Relaxed structures: Sr2RuSnO6

In Sr2RuSnO6, every Ru atom was replaced by Ti or Hf. Each began in the structure of Sr2RuSnO6, and the atoms and the lattice relaxed within its symmetry.

Sr2HfSnO6 (I4/m), held on the lattice of Sr2RuSnO6, relaxed in PBE (VASP):
{"group": "I4/m", "cell": {"a": 5.676, "c": 8.195}, "sites": [["Hf", "2b", 0, 0, 0.5], ["O", "4e", 0, 0, 0.2502], ["O", "8h", 0.1953, 0.3046, 0.5], ["Sn", "2a", 0, 0, 0], ["Sr", "4d", 0, 0.5, 0.25]]}
